Relaxed structures: SrPbTiSnO6

A uniaxial stress strained SrPbTiSnO6 along [0001]. Positive strain is tensile. Indices refer to the conventional cell of the ordered crystal (R3m). On the cubic axes of the simpler crystal in which Sr and Pb aren't told apart, [0001] is of the type <111>. The atoms and the rest of the lattice relaxed, so that the only stress is the imposed one.

SrPbTiSnO6 (R3m), -1.5% uniaxial strain along [0001], relaxed in PBE (VASP):
{"group": "R3m", "cell": {"a": 5.723, "c": 13.858}, "sites": [["O", "9b", 0.0051, 0.5025, 0.7527], ["O", "9b", 0.1714, 0.3429, 0.5909], ["Pb", "3a", 0, 0, 0.2627], ["Sn", "3a", 0, 0, 0.5074], ["Sr", "3a", 0, 0, 0.7593], ["Ti", "3a", 0, 0, 0.0074]]}

SrPbTiSnO6 (R3m), -0.75% uniaxial strain along [0001], relaxed in PBE (VASP):
{"group": "R3m", "cell": {"a": 5.712, "c": 13.964}, "sites": [["O", "9b", 0.0029, 0.5015, 0.7514], ["O", "9b", 0.1716, 0.3432, 0.5904], ["Pb", "3a", 0, 0, 0.2669], ["Sn", "3a", 0, 0, 0.5078], ["Sr", "3a", 0, 0, 0.7604], ["Ti", "3a", 0, 0, 0.0074]]}

SrPbTiSnO6 (R3m), +0.75% uniaxial strain along [0001], relaxed in PBE (VASP):
{"group": "R3m", "cell": {"a": 5.692, "c": 14.175}, "sites": [["O", "9b", 0.01, 0.505, 0.7432], ["O", "9b", 0.1673, 0.3345, 0.5832], ["Pb", "3a", 0, 0, 0.7292], ["Sn", "3a", 0, 0, 0.492], ["Sr", "3a", 0, 0, 0.2387], ["Ti", "3a", 0, 0, 0.993]]}

SrPbTiSnO6 (R3m), +1.5% uniaxial strain along [0001], relaxed in PBE (VASP):
{"group": "R3m", "cell": {"a": 5.682, "c": 14.28}, "sites": [["O", "9b", 0.0006, 0.5003, 0.7497], ["O", "9b", 0.1717, 0.3433, 0.59], ["Pb", "3a", 0, 0, 0.2724], ["Sn", "3a", 0, 0, 0.508], ["Sr", "3a", 0, 0, 0.7617], ["Ti", "3a", 0, 0, 0.0067]]}

SrPbTiSnO6 (R3m), +1.5% uniaxial strain along [0001], other dimensions held, relaxed in PBE (VASP):
{"group": "R3m", "cell": {"a": 5.702, "c": 14.28}, "sites": [["O", "9b", 0.0103, 0.5051, 0.7436], ["O", "9b", 0.1669, 0.3338, 0.5839], ["Pb", "3a", 0, 0, 0.7271], ["Sn", "3a", 0, 0, 0.4919], ["Sr", "3a", 0, 0, 0.2377], ["Ti", "3a", 0, 0, 0.9932]]}
